Crystal record: W2Se3Te (P2/m)

The starting structure is that of WSe2 (P6_3/mmc), with 1/4 of the Se replaced by Te in one ordered arrangement.

Method
r2SCAN+D3(BJ): meta-GGA DFT (our DFT code), gave the structure
HSE06+D3(BJ): hybrid DFT (our DFT code), at the r2SCAN+D3(BJ) geometry
rVV10: plane-wave DFT (our DFT code), relaxed for itself
PET-OMAD-S+D3(BJ): machine-learned potential, relaxed for itself

Computing times, on virtual CPUs of a shared AMD EPYC server
Method | k-points | One run
r2SCAN+D3(BJ) (our DFT code) | 5×8×2 | 69 s on 1 CPU
r2SCAN+D3(BJ) (VASP) | 5×8×2 | not given
rVV10 (our DFT code) | 5×8×2 | 56 s on 1 CPU
r2SCAN+D3(BJ)-ATM (our DFT code) | 5×8×2 | 51 s on 1 CPU
TASK (VASP) | 5×8×2 | not given
sX-LDA (VASP) | 3×4×1 | not given
HSE06+D3(BJ) (our DFT code) | 4×6×2 | 50 s on 4 CPUs
PET-OMAD-S+D3(BJ) | n/a | under 1 s on 1 CPU
One run is the wall time to compute the 12-atom cell from scratch, at fixed geometry with those k-points, plus any analysis of its bands, orbitals and charges, which differs between methods. Semilocal runs correct the energies, forces and stresses of HSE06+D3(BJ) (our DFT code) for a coarse k-mesh, and a single run's time leaves them out.

Spin-orbit coupling is left out of the properties listed below, though the crystal holds Te and W. The HSE06+D3(BJ) k-mesh is coarse, which can put its gap about 0.05 eV off.

Structure
The crystal is monoclinic (P2/m). Its primitive cell in fractional coordinates:
a, b, c = 5.799, 3.355, 13.433 Å; α, β, γ = 90°, 90.99°, 90°
Se 0.8296 0.5 0.3796
Se 0.1704 0.5 0.6204
Se 0.681 0 0.8635
Se 0.327 0 0.3827
Se 0.673 0 0.6173
Se 0.319 0 0.1365
Te 0.1825 0.5 0.8807
Te 0.8175 0.5 0.1193
W 0.839 0.5 0.7411
W 0.161 0.5 0.2589
W 0.3471 0 0.7406
W 0.6529 0 0.2594

Properties
Property | r2SCAN+D3(BJ) | HSE06+D3(BJ) | rVV10 | PET-OMAD-S+D3(BJ)
Band gap (eV) | 0.96 | 1.28 | 0.78 | n/a
Formation energy (eV/atom) | −0.469 | n/a | −0.324 | −0.429
Volume per atom (Å³) | 21.78 | n/a | 22.71 | 19.89
Bulk modulus (GPa) | n/a | n/a | 48 | 72
Harmonic-mean electron mass (m_e) | 0.497 | 0.464 | n/a | n/a
Harmonic-mean hole mass (m_e) | 0.95 | 0.86 | 1.02 | n/a

In r2SCAN+D3(BJ) the gap is indirect; the valence edge is mainly W d and Se p; the conduction edge is mainly W d.

Stability
At 0 K, rVV10 finds no imaginary vibration at the zone centre.